Relaxed structures: SiO2

A uniaxial stress strained SiO2 along [0001]. Positive strain is tensile. The atoms and the rest of the lattice relaxed, so that the only stress is the imposed one.

SiO2 (P3221), +0.75% uniaxial strain along [0001], relaxed in PBEsol (VASP):
{"group": "P3_221", "cell": {"a": 4.955, "c": 5.494}, "sites": [["O", "6c", 0.149, 0.7357, 0.5449], ["Si", "3a", 0, 0.4719, "1/3"]]}

SiO2 (P3221), +1.5% uniaxial strain along [0001], relaxed in PBEsol (VASP):
{"group": "P3_221", "cell": {"a": 4.951, "c": 5.535}, "sites": [["O", "6c", 0.1509, 0.7374, 0.543], ["Si", "3a", 0, 0.4731, "1/3"]]}

SiO2 (P3221), +2.25% uniaxial strain along [0001], relaxed in PBEsol (VASP):
{"group": "P3_221", "cell": {"a": 4.955, "c": 5.576}, "sites": [["O", "6c", 0.1549, 0.741, 0.5399], ["Si", "3a", 0, 0.4751, "1/3"]]}

SiO2 (P3221), +2.25% uniaxial strain along [0001], other dimensions held, relaxed in PBEsol (VASP):
{"group": "P3_221", "cell": {"a": 4.959, "c": 5.576}, "sites": [["O", "6c", 0.1555, 0.7415, 0.5395], ["Si", "3a", 0, 0.4753, "1/3"]]}
